Relaxed structures: WMo2ReS8

A uniaxial stress strained WMo2ReS8 along [010]. Positive strain is tensile. Indices refer to the conventional cell of the ordered crystal (Pmm2). The atoms and the rest of the lattice relaxed, so that the only stress is the imposed one.

WMo2ReS8 (Pmm2), relaxed in rev-vdW-DF2 (VASP):
{"group": "Pmm2", "cell": {"a": 3.155, "b": 12.333, "c": 5.49}, "sites": [["Mo", "1a", 0, 0, 0.3322], ["Mo", "1b", 0, 0.5, 0.6857], ["Re", "1d", 0.5, 0.5, 0.1477], ["S", "2g", 0, 0.1277, 0.6663], ["S", "2g", 0, 0.3772, 0.3345], ["S", "2h", 0.5, 0.128, 0.1664], ["S", "2h", 0.5, 0.3676, 0.8327], ["W", "1c", 0.5, 0, 0.8346]]}

WMo2ReS8 (Pmm2), -2.4% uniaxial strain along [010], relaxed in rev-vdW-DF2 (VASP):
{"group": "Pmm2", "cell": {"a": 3.162, "b": 12.036, "c": 5.497}, "sites": [["Mo", "1a", 0, 0, 0.3323], ["Mo", "1b", 0, 0.5, 0.6848], ["Re", "1d", 0.5, 0.5, 0.1485], ["S", "2g", 0, 0.1304, 0.6666], ["S", "2g", 0, 0.3745, 0.3341], ["S", "2h", 0.5, 0.1307, 0.1667], ["S", "2h", 0.5, 0.3653, 0.8324], ["W", "1c", 0.5, 0, 0.8349]]}

WMo2ReS8 (Pmm2), -1.2% uniaxial strain along [010], relaxed in rev-vdW-DF2 (VASP):
{"group": "Pmm2", "cell": {"a": 3.158, "b": 12.184, "c": 5.493}, "sites": [["Mo", "1a", 0, 0, 0.3324], ["Mo", "1b", 0, 0.5, 0.6852], ["Re", "1d", 0.5, 0.5, 0.148], ["S", "2g", 0, 0.129, 0.6665], ["S", "2g", 0, 0.3758, 0.3343], ["S", "2h", 0.5, 0.1293, 0.1666], ["S", "2h", 0.5, 0.3664, 0.8324], ["W", "1c", 0.5, 0, 0.8348]]}

WMo2ReS8 (Pmm2), +1.2% uniaxial strain along [010], relaxed in rev-vdW-DF2 (VASP):
{"group": "Pmm2", "cell": {"a": 3.152, "b": 12.48, "c": 5.488}, "sites": [["Mo", "1a", 0, 0, 0.3321], ["Mo", "1b", 0, 0.5, 0.6861], ["Re", "1d", 0.5, 0.5, 0.1475], ["S", "2g", 0, 0.1263, 0.6662], ["S", "2g", 0, 0.3785, 0.3347], ["S", "2h", 0.5, 0.1266, 0.1662], ["S", "2h", 0.5, 0.3688, 0.8328], ["W", "1c", 0.5, 0, 0.8344]]}

WMo2ReS8 (Pmm2), +2.4% uniaxial strain along [010], relaxed in rev-vdW-DF2 (VASP):
{"group": "Pmm2", "cell": {"a": 3.15, "b": 12.628, "c": 5.486}, "sites": [["Mo", "1a", 0, 0, 0.3322], ["Mo", "1b", 0, 0.5, 0.6863], ["Re", "1d", 0.5, 0.5, 0.1471], ["S", "2g", 0, 0.125, 0.6662], ["S", "2g", 0, 0.3798, 0.3347], ["S", "2h", 0.5, 0.1252, 0.1662], ["S", "2h", 0.5, 0.3701, 0.8328], ["W", "1c", 0.5, 0, 0.8344]]}

WMo2ReS8 (Pmm2), +2.4% uniaxial strain along [010], other dimensions held, relaxed in rev-vdW-DF2 (VASP):
{"group": "Pmm2", "cell": {"a": 3.155, "b": 12.628, "c": 5.49}, "sites": [["Mo", "1a", 0, 0, 0.332], ["Mo", "1b", 0, 0.5, 0.6865], ["Re", "1d", 0.5, 0.5, 0.1474], ["S", "2g", 0, 0.1249, 0.6661], ["S", "2g", 0, 0.38, 0.3349], ["S", "2h", 0.5, 0.1251, 0.1661], ["S", "2h", 0.5, 0.3703, 0.8329], ["W", "1c", 0.5, 0, 0.8343]]}
